K2Fe2Ta4O13 (C2/m)

The starting structure is that of K2Fe2Nb4O13 (C2/m), with Nb replaced by Ta.

VASP relaxed the atoms and the lattice in PBE+U, with PBE PAW potentials (O, K_sv, Fe_pv, Ta_pv), a 520 eV cutoff, Gaussian smearing of 0.05 eV, U = 5.3 eV on Fe d and 6×6×3 k-points along the computed cell's own vectors. r2SCAN was run once at that geometry, with no U, from the same starting spins. The spins are collinear and spin–orbit coupling is left out, so no moment has an orbital part. An atom's moment is the part within a sphere round it, so the atoms' moments needn't add up to the cell's. In a test, such moments on V to Ni lay typically 0.2 to 0.4 μB from measured ordered moments. In a test, a search of spin orders like the one below ended with antiparallel spins for three in four known antiferromagnets, and with parallel ones for seven in eight ferromagnets.

Computing times, on virtual CPUs of a shared Intel Xeon server
Method | k-points | Work | Runs | Total CPU time
PBE+U (VASP) | 6×6×3 | 1 cell of 21 atoms, relaxed | 4 | 5.5 h
r2SCAN (VASP) | 6×6×3 | 1 cell of 21 atoms, fixed geometry | 1 | 2.1 h
A total includes any relaxation, mostly from another method's geometry, and further runs for band edges, spin states, other properties or references, whose cells and meshes can differ.

The PBE+U formation energy is against the pure elements, each relaxed by the same method but with no U on Fe. It includes the fitted corrections of Wang et al. (2021) that the Materials Project uses: −0.687 eV for each O and −2.256 eV for each Fe. In a test on known compounds, such values lay typically 0.05 eV per atom from measured enthalpies, and over 0.18 in one case of ten. It doesn't show whether the crystal is stable against other compounds.

Net spin moment of the 21-atom cell: PBE+U gives 8.00 μB, r2SCAN gives 8.00 μB
Formation energy: PBE+U gives −2.889 eV/atom
Volume: PBE+U gives 14.60 Å³ per atom

In PBE+U the state given has parallel spins, and a gap at the computed k-points. Its spins started with sizes of 5 μB on Fe. The crystal was first relaxed from a start with parallel spins, and one other pattern of signs was then tried at that geometry. The first state is the one given. The other had antiparallel spins that cancel, and lay within 1 meV per atom of Fe of it, above or below. So small a difference leaves the true order open. The relaxation kept the symmetry of the atoms and their starting spins. Any distortions of under 0.02 Å were then averaged out.

The crystal is monoclinic (C2/m). Its 21-atom cell in fractional coordinates:
a, b, c = 3.927, 8.538, 9.571 Å; α, β, γ = 100.67°, 90°, 103.3°
O 0.6239 0.2479 0.6122
O 0.3761 0.7521 0.3878
O 0 0 0.5
O 0.7013 0.4026 0.9422
O 0.2987 0.5974 0.0578
O 0.1592 0.3185 0.4221
O 0.8408 0.6815 0.5779
O 0.0714 0.1429 0.7987
O 0.7777 0.5555 0.2576
O 0.2223 0.4445 0.7424
O 0.9286 0.8571 0.2013
O 0.1318 0.2637 0.1063
O 0.8682 0.7363 0.8937
K 0.5502 0.1005 0.2427
K 0.4498 0.8995 0.7573
Fe 0.7662 0.5323 0.7175
Fe 0.2338 0.4677 0.2825
Ta 0.8328 0.6657 0.0651
Ta 0.8836 0.7672 0.4131
Ta 0.1672 0.3343 0.9349
Ta 0.1164 0.2328 0.5869

Spin moments in μB, in the same order of atoms:
PBE+U: 0.02 0.02 0.00 0.01 0.01 0.02 0.02 0.00 0.03 0.03 0.00 0.02 0.02 0.00 0.00 3.74 3.74 0.01 0.02 0.01 0.02
r2SCAN: 0.04 0.04 0.00 0.02 0.02 0.05 0.05 0.01 0.06 0.06 0.01 0.04 0.04 0.00 0.00 3.64 3.64 0.00 0.01 0.00 0.01